Relaxed structures: TiTaNbRu3

Films of TiTaNbRu3 with (110) faces were cut to different thicknesses. Each has the bulk's composition, and bare surfaces. The in-plane lattice was held at the bulk's, and all atoms relaxed.

The (110) surface of TiTaNbRu3 (P4mm), 4.3 Å film, relaxed in r2SCAN:
12
Lattice="9.7908 0 0 0 4.3376 0 0 0 15.1537" pbc="T T F"
Ta 0.033 2.169 6.489
Ti 3.252 2.169 6.522
Nb 6.493 2.169 6.457
Ru 1.61 0 6.632
Ru 4.916 0 6.659
Ru 8.174 0 6.658
Ru 1.61 2.169 8.522
Ru 4.916 2.169 8.495
Ru 8.174 2.169 8.496
Ti 3.252 0 8.632
Ta 0.033 0 8.664
Nb 6.493 0 8.697

The (110) surface of TiTaNbRu3 (P4mm), 4.3 Å film, relaxed in PBEsol:
12
Lattice="9.7384 0 0 0 4.3076 0 0 0 15.1537" pbc="T T F"
Ta 0.033 2.154 6.491
Ti 3.238 2.154 6.525
Nb 6.458 2.154 6.465
Ru 1.61 0 6.639
Ru 4.882 0 6.664
Ru 8.125 0 6.663
Ru 1.61 2.154 8.515
Ru 4.882 2.154 8.49
Ru 8.125 2.154 8.491
Ti 3.238 0 8.629
Ta 0.033 0 8.663
Nb 6.458 0 8.689

The (110) surface of TiTaNbRu3 (P4mm), 6.5 Å film, relaxed in r2SCAN:
18
Lattice="9.7908 0 0 0 4.3376 0 0 0 17.3074" pbc="T T F"
Nb 6.475 2.169 6.346
Ta 0.016 2.169 6.406
Ti 3.256 2.169 6.427
Ru 1.617 0 6.619
Ru 4.902 0 6.635
Ru 8.19 0 6.623
Ta 0.039 0 8.654
Ti 3.263 0 8.654
Nb 6.494 0 8.654
Ru 1.639 2.169 8.654
Ru 4.897 2.169 8.654
Ru 8.187 2.169 8.654
Ru 1.617 0 10.688
Ru 4.902 0 10.673
Ru 8.19 0 10.684
Ta 0.016 2.169 10.901
Ti 3.256 2.169 10.88
Nb 6.475 2.169 10.961

The (110) surface of TiTaNbRu3 (P4mm), 6.5 Å film, relaxed in PBEsol:
18
Lattice="9.7384 0 0 0 4.3076 0 0 0 17.3074" pbc="T T F"
Ta 0.014 2.154 6.433
Nb 6.454 2.154 6.39
Ti 3.25 2.154 6.462
Ru 1.616 0 6.623
Ru 4.864 0 6.64
Ru 8.139 0 6.629
Ta 0.043 0 8.654
Ti 3.244 0 8.654
Nb 6.451 0 8.654
Ru 1.652 2.154 8.654
Ru 4.837 2.154 8.654
Ru 8.14 2.154 8.654
Ru 1.616 0 10.684
Ru 4.864 0 10.668
Ru 8.139 0 10.679
Ti 3.25 2.154 10.845
Ta 0.014 2.154 10.874
Nb 6.454 2.154 10.917

The (110) surface of TiTaNbRu3 (P4mm), 8.6 Å film, relaxed in r2SCAN:
24
Lattice="9.7908 0 0 0 4.3376 0 0 0 19.4611" pbc="T T F"
Ta 0.001 2.169 6.367
Ti 3.254 2.169 6.406
Ru 1.624 0 6.565
Ru 4.847 0 6.626
Ru 8.239 0 6.615
Nb 6.478 2.169 6.706
Ta 0.091 0 8.589
Ti 3.235 0 8.59
Ru 1.658 2.169 8.616
Ru 4.657 2.169 8.647
Ru 8.397 2.169 8.643
Nb 6.475 0 8.746
Nb 6.475 2.169 10.715
Ru 1.658 0 10.845
Ru 4.657 0 10.815
Ru 8.397 0 10.819
Ta 0.091 2.169 10.872
Ti 3.235 2.169 10.871
Nb 6.478 0 12.755
Ru 4.847 2.169 12.835
Ru 8.239 2.169 12.846
Ru 1.624 2.169 12.896
Ta 0.001 0 13.094
Ti 3.254 0 13.055

The (110) surface of TiTaNbRu3 (P4mm), 8.6 Å film, relaxed in PBEsol:
24
Lattice="9.7384 0 0 0 4.3076 0 0 0 19.4611" pbc="T T F"
Ta 0.001 2.154 6.386
Ti 3.245 2.154 6.427
Ru 1.619 0 6.579
Ru 4.817 0 6.643
Ru 8.185 0 6.629
Nb 6.444 2.154 6.724
Ta 0.091 0 8.597
Ti 3.219 0 8.6
Ru 1.655 2.154 8.621
Ru 8.342 2.154 8.65
Ru 4.632 2.154 8.656
Nb 6.441 0 8.751
Nb 6.441 2.154 10.71
Ru 1.655 0 10.84
Ru 4.632 0 10.805
Ru 8.342 0 10.811
Ta 0.091 2.154 10.864
Ti 3.219 2.154 10.862
Nb 6.444 0 12.737
Ru 4.817 2.154 12.819
Ru 8.185 2.154 12.832
Ru 1.619 2.154 12.882
Ti 3.245 0 13.034
Ta 0.001 0 13.076
